Tetragonal CaIrO2S from first principles

This crystal was modelled from CaRuO2S (P4/mmm; itself made from CaRuO3 by substitution) by replacing Ru by Ir.

Method
The geometry is from PBE (Quantum ESPRESSO, 45 Ry cutoff) under symmetry constraints. Values from the machine-learned potential MACE-MPA-0 follow a separate relaxation.

Computing times, on virtual CPUs of a shared server
Method | k-points | One run
PBE (Quantum ESPRESSO) | 9×9×7 | 1.9 min on 1 CPU
SCAN (VASP) | 9×9×7 | not given
MACE-MPA-0 | n/a | under 1 s on 1 CPU
One run is the wall time to compute the 5-atom cell from scratch, at fixed geometry with those k-points, plus any analysis of its bands, orbitals and charges, which differs between methods.

A machine-learned potential finds that this structure, once disturbed, distorts and gains at least 137 meV per atom. The density of states is a broadened average over interpolated bands, and can be 20% or more from the value at the Fermi level itself. The formation energy's elemental references include the S8 molecule.

Structure
The crystal is tetragonal (P4/mmm). Its primitive cell in extended XYZ format, in Å:
5
Lattice="3.8892 0 0 0 3.8892 0 0 0 5.158" pbc="T T T"
O 0 1.945 2.579
O 1.945 0 2.579
S 1.945 1.945 0
Ca 0 0 0
Ir 1.945 1.945 2.579

Properties
Formation energy (eV/atom): PBE gives −1.079, MACE-MPA-0 gives −1.126
Volume per atom (Å³): PBE gives 15.60, MACE-MPA-0 gives 15.26
Bulk modulus (GPa): MACE-MPA-0 gives 129
Density of states at E_F (states/eV per atom): PBE gives 0.74

It has no band gap in PBE, and the states at the Fermi level are mainly Ir d and O p.

Stability
At 0 K, MACE-MPA-0 finds it unstable, with imaginary vibration at the zone centre (down to 333i cm⁻¹).